Computed properties of KNaTl2O2 (Cm)

The starting structure is a calculated one from the Open Quantum Materials Database.

Method
Structure relaxed by HSE06 in our DFT code. Relaxed separately: r2SCAN (our DFT code), the machine-learned potential SevenNet-l3i5 and r2SCAN+D3(BJ)-ATM (our DFT code).

Computing times, on virtual CPUs of a shared AMD EPYC server
Method | k-points | One run
HSE06 (our DFT code) | 7×4×7 | 1.7 min on 2 CPUs
HSE06 (VASP) | 4×3×4 | not given
r2SCAN (our DFT code) | 7×4×7 | 66 s on 1 CPU
r2SCAN+D3(BJ)-ATM (our DFT code) | 7×4×7 | 31 s on 1 CPU
HISS (our DFT code) | 4×3×4 | 79 s on 1 CPU
SevenNet-l3i5 | n/a | under 1 s on 1 CPU
One run is the wall time to compute the 6-atom cell from scratch, at fixed geometry with those k-points, plus any analysis of its bands, orbitals and charges, which differs between methods. Semilocal runs correct the energies, forces and stresses of HSE06 (VASP) and HISS (our DFT code) for a coarse k-mesh, and a single run's time leaves them out.

Spin-orbit coupling is left out of the properties listed below, though the crystal holds Tl.

Structure
Monoclinic, Cm (No. 8), with a = 12.925 Å, b = 3.573 Å, c = 6.091 Å, β = 106.1°
O 2a (0.6270, 0, 0.891), 2a (0.1327, 0, 0.441)
Na 2a (0.7106, 0, 0.291)
K 2a (0.9989, 0, 0.009)
Tl 2a (0.5152, 0, 0.517), 2a (0.2411, 0, 0.820)

K has 3 O at 2.67 to 2.72 Å; Na has 3 O at 2.36 to 2.37 Å; Tl has 3 O at 2.34 to 2.47 Å.

Stability
At 0 K, PBEsol in our DFT code finds no imaginary vibration at the zone centre.

Properties
Property | Method and value
Band gap (eV) | HSE06 gives 1.71, r2SCAN gives 1.37, r2SCAN+D3(BJ)-ATM gives 1.35
Formation energy (eV/atom) | HSE06 gives −0.897, r2SCAN gives −1.072, SevenNet-l3i5 gives −0.961, r2SCAN+D3(BJ)-ATM gives −1.094
Volume per atom (Å³) | HSE06 gives 22.52, r2SCAN gives 22.03, SevenNet-l3i5 gives 23.36, r2SCAN+D3(BJ)-ATM gives 21.44
Bulk modulus (GPa) | SevenNet-l3i5 gives 19
Harmonic-mean electron mass (m_e) | r2SCAN gives 0.412, r2SCAN+D3(BJ)-ATM gives 0.401
Harmonic-mean hole mass (m_e) | r2SCAN gives 1.51, r2SCAN+D3(BJ)-ATM gives 1.45
Shear modulus (GPa) | SevenNet-l3i5 gives 9
Debye temperature from elasticity (K) | SevenNet-l3i5 gives 143

In HSE06 the gap is indirect.